Monoclinic Hf5TiN6 from first principles

This crystal was derived from Hf5ZrN6 (P2/m; itself made from HfN by substitution) by replacing Zr by Ti.

PBEsol: plane-wave DFT (VASP), gave the structure
PET-OMat-S: machine-learned potential, relaxed for itself

Computing times, on virtual CPUs of a shared server
Method | k-points | One run
PBEsol (VASP) | 6×9×4 | 3.9 min on 2 CPUs
r2SCAN (VASP) | 6×9×4 | 3.2 min on 6 CPUs
PET-OMat-S | n/a | under 1 s on 1 CPU
One run is the wall time to compute the 12-atom cell from scratch, at fixed geometry with those k-points, plus any analysis of its bands, orbitals and charges, which differs between methods.

The density of states is a broadened average over interpolated bands, and can be 20% or more from the value at the Fermi level itself.

The crystal is monoclinic, P2/m (No. 10), with a = 5.453 Å, b = 3.151 Å, c = 7.707 Å, β = 90.0°. Its sites are N 1g (1/2, 0, 1/2), 1f (0, 1/2, 1/2), 2m (0.169, 0, 0.164), 2n (0.664, 1/2, 0.162); Ti 1d (1/2, 0, 0); Hf 2m (0.169, 0, 0.669), 2n (0.336, 1/2, 0.328), 1b (0, 1/2, 0).

Formation energy (eV/atom): PBEsol gives −1.966, PET-OMat-S gives −1.796
Volume per atom (Å³): PBEsol gives 11.03, PET-OMat-S gives 11.37
Bulk modulus (GPa): PET-OMat-S gives 250
Density of states within 0.4 eV of E_F (states/eV per atom): PBEsol gives 0.31

It has no band gap in PBEsol, and the states at the Fermi level are mainly Hf d and Ti d.

At 0 K, PET-OMat-S finds no imaginary vibration in a supercell of 24 atoms.